Relaxed structures: Ti2RuCu

In Ti2RuCu, every Ti atom was replaced by Al, Nb or Mo. Each began in the structure of Ti2RuCu, and the atoms and the lattice relaxed within its symmetry.

Ti2RuCu (Fm-3m), relaxed in BEEF-vdW (VASP):
{"group": "Fm-3m", "cell": {"a": 6.176}, "sites": [["Cu", "4b", 0, 0, 0.5], ["Ru", "4a", 0, 0, 0], ["Ti", "8c", 0.25, 0.25, 0.25]]}

Ti2RuCu (Fm-3m), relaxed in r2SCAN+rVV10 (our DFT code):
{"group": "Fm-3m", "cell": {"a": 6.108}, "sites": [["Cu", "4b", 0, 0, 0.5], ["Ru", "4a", 0, 0, 0], ["Ti", "8c", 0.25, 0.25, 0.25]]}

Ti2RuCu (Fm-3m), relaxed in vdW-DF2 (SIESTA):
{"group": "Fm-3m", "cell": {"a": 6.288}, "sites": [["Cu", "4b", 0, 0, 0.5], ["Ru", "4a", 0, 0, 0], ["Ti", "8c", 0.25, 0.25, 0.25]]}

Al2RuCu (Fm-3m), relaxed in BEEF-vdW (VASP):
{"group": "Fm-3m", "cell": {"a": 6.001}, "sites": [["Al", "8c", 0.25, 0.25, 0.25], ["Cu", "4b", 0, 0, 0.5], ["Ru", "4a", 0, 0, 0]]}

Al2RuCu (Fm-3m), relaxed in r2SCAN+rVV10 (our DFT code):
{"group": "Fm-3m", "cell": {"a": 5.922}, "sites": [["Al", "8c", 0.25, 0.25, 0.25], ["Cu", "4b", 0, 0, 0.5], ["Ru", "4a", 0, 0, 0]]}

Al2RuCu (Fm-3m), relaxed in vdW-DF2 (SIESTA):
{"group": "Fm-3m", "cell": {"a": 6.13}, "sites": [["Al", "8c", 0.25, 0.25, 0.25], ["Cu", "4b", 0, 0, 0.5], ["Ru", "4a", 0, 0, 0]]}

Nb2RuCu (Fm-3m), unstable to distortion according to a learned potential, relaxed in PBEsol (our DFT code):
{"group": "Fm-3m", "cell": {"a": 6.243}, "sites": [["Cu", "4b", 0, 0, 0.5], ["Nb", "8c", 0.25, 0.25, 0.25], ["Ru", "4a", 0, 0, 0]]}

Nb2RuCu (Fm-3m), unstable to distortion according to a learned potential, relaxed in LDA (VASP):
{"group": "Fm-3m", "cell": {"a": 6.221}, "sites": [["Cu", "4b", 0, 0, 0.5], ["Nb", "8c", 0.25, 0.25, 0.25], ["Ru", "4a", 0, 0, 0]]}

Nb2RuCu (Fm-3m), unstable to distortion according to a learned potential, relaxed in BEEF-vdW (VASP):
{"group": "Fm-3m", "cell": {"a": 6.333}, "sites": [["Cu", "4b", 0, 0, 0.5], ["Nb", "8c", 0.25, 0.25, 0.25], ["Ru", "4a", 0, 0, 0]]}

Nb2RuCu (Fm-3m), unstable to distortion according to a learned potential, relaxed in r2SCAN+rVV10 (our DFT code):
{"group": "Fm-3m", "cell": {"a": 6.267}, "sites": [["Cu", "4b", 0, 0, 0.5], ["Nb", "8c", 0.25, 0.25, 0.25], ["Ru", "4a", 0, 0, 0]]}

Nb2RuCu (Fm-3m), unstable to distortion according to a learned potential, relaxed in HSE06 (our DFT code):
{"group": "Fm-3m", "cell": {"a": 6.27}, "sites": [["Cu", "4b", 0, 0, 0.5], ["Nb", "8c", 0.25, 0.25, 0.25], ["Ru", "4a", 0, 0, 0]]}

Mo2RuCu (Fm-3m), unstable to distortion according to a learned potential, relaxed in PBEsol (our DFT code):
{"group": "Fm-3m", "cell": {"a": 6.086}, "sites": [["Cu", "4b", 0, 0, 0.5], ["Mo", "8c", 0.25, 0.25, 0.25], ["Ru", "4a", 0, 0, 0]]}

Mo2RuCu (Fm-3m), unstable to distortion according to a learned potential, relaxed in LDA (VASP):
{"group": "Fm-3m", "cell": {"a": 6.048}, "sites": [["Cu", "4b", 0, 0, 0.5], ["Mo", "8c", 0.25, 0.25, 0.25], ["Ru", "4a", 0, 0, 0]]}

Mo2RuCu (Fm-3m), unstable to distortion according to a learned potential, relaxed in BEEF-vdW (VASP):
{"group": "Fm-3m", "cell": {"a": 6.177}, "sites": [["Cu", "4b", 0, 0, 0.5], ["Mo", "8c", 0.25, 0.25, 0.25], ["Ru", "4a", 0, 0, 0]]}

Mo2RuCu (Fm-3m), unstable to distortion according to a learned potential, relaxed in r2SCAN+rVV10 (our DFT code):
{"group": "Fm-3m", "cell": {"a": 6.101}, "sites": [["Cu", "4b", 0, 0, 0.5], ["Mo", "8c", 0.25, 0.25, 0.25], ["Ru", "4a", 0, 0, 0]]}

Mo2RuCu (Fm-3m), unstable to distortion according to a learned potential, relaxed in HSE06 (our DFT code):
{"group": "Fm-3m", "cell": {"a": 6.096}, "sites": [["Cu", "4b", 0, 0, 0.5], ["Mo", "8c", 0.25, 0.25, 0.25], ["Ru", "4a", 0, 0, 0]]}

Al2RuCu (Fm-3m), held on the lattice of Ti2RuCu, relaxed in r2SCAN (our DFT code):
{"group": "Fm-3m", "cell": {"a": 6.125}, "sites": [["Al", "8c", 0.25, 0.25, 0.25], ["Cu", "4b", 0, 0, 0.5], ["Ru", "4a", 0, 0, 0]]}

Al2RuCu (Fm-3m), held on the lattice of Ti2RuCu, relaxed in PBEsol (our DFT code):
{"group": "Fm-3m", "cell": {"a": 6.085}, "sites": [["Al", "8c", 0.25, 0.25, 0.25], ["Cu", "4b", 0, 0, 0.5], ["Ru", "4a", 0, 0, 0]]}

Al2RuCu (Fm-3m), held on the lattice of Ti2RuCu, relaxed in LDA (VASP):
{"group": "Fm-3m", "cell": {"a": 6.033}, "sites": [["Al", "8c", 0.25, 0.25, 0.25], ["Cu", "4b", 0, 0, 0.5], ["Ru", "4a", 0, 0, 0]]}

Al2RuCu (Fm-3m), held on the lattice of Ti2RuCu, relaxed in BEEF-vdW (VASP):
{"group": "Fm-3m", "cell": {"a": 6.176}, "sites": [["Al", "8c", 0.25, 0.25, 0.25], ["Cu", "4b", 0, 0, 0.5], ["Ru", "4a", 0, 0, 0]]}

Al2RuCu (Fm-3m), held on the lattice of Ti2RuCu, relaxed in r2SCAN+rVV10 (our DFT code):
{"group": "Fm-3m", "cell": {"a": 6.108}, "sites": [["Al", "8c", 0.25, 0.25, 0.25], ["Cu", "4b", 0, 0, 0.5], ["Ru", "4a", 0, 0, 0]]}

Al2RuCu (Fm-3m), held on the lattice of Ti2RuCu, relaxed in HSE06 (our DFT code):
{"group": "Fm-3m", "cell": {"a": 6.122}, "sites": [["Al", "8c", 0.25, 0.25, 0.25], ["Cu", "4b", 0, 0, 0.5], ["Ru", "4a", 0, 0, 0]]}
